Crystal record: In2BNAs2 (Imm2)

In2BNAs2 was modelled from In2BPAs2 (Imm2; itself made from InAs by substitution) by replacing P by N.

How was it computed?
We optimised the atoms and lattice with plane-wave r2SCAN in VASP, keeping the symmetry. For comparison we relaxed it with PBEsol (VASP) and the machine-learned potential SevenNet-l3i5.

Computing times, on virtual CPUs of a shared Intel Xeon server
Method | k-points | One run
r2SCAN (VASP) | 10×10×10 | 5 min on 2 CPUs
PBEsol (VASP) | 10×10×10 | 3.3 min on 1 CPU
OFR2 (VASP) | 10×10×10 | 4.5 min on 2 CPUs
SevenNet-l3i5 | n/a | under 1 s on 1 CPU
One run is the wall time to compute the 6-atom cell from scratch, at fixed geometry with those k-points, plus any analysis of its bands, orbitals and charges, which differs between methods.

The cell's proportions changed by 80% as it relaxed. A machine-learned potential finds that this structure, once disturbed, distorts and gains at least 207 meV per atom. The density of states is a broadened average over interpolated bands, and can be 20% or more from the value at the Fermi level itself.

Where are the atoms?
data_In2BNAs2
_symmetry_space_group_name_H-M 'Imm2'
_symmetry_Int_Tables_number 44
_cell_length_a 2.728
_cell_length_b 3.862
_cell_length_c 22.754
_cell_angle_alpha 90
_cell_angle_beta 90
_cell_angle_gamma 90
loop_
_atom_site_label
_atom_site_fract_x
_atom_site_fract_y
_atom_site_fract_z
B1 0 0.5 0.0998
N1 0 0 0.6277
As1 0 0 0.0411
As2 0 0 0.3549
In1 0 0.5 0.4325
In2 0.5 0 0.1939

What does the calculation predict?
Formation energy (eV/atom): r2SCAN gives 0.006, PBEsol gives 0.041, SevenNet-l3i5 gives −0.001
Volume per atom (Å³): r2SCAN gives 19.98, PBEsol gives 18.79, SevenNet-l3i5 gives 19.05
Density of states at E_F (states/eV per atom): r2SCAN gives 0.14, PBEsol gives 0.24

It has no band gap in r2SCAN.

What is known of its stability?
At 0 K, SevenNet-l3i5 finds a vibration that is very soft or unstable.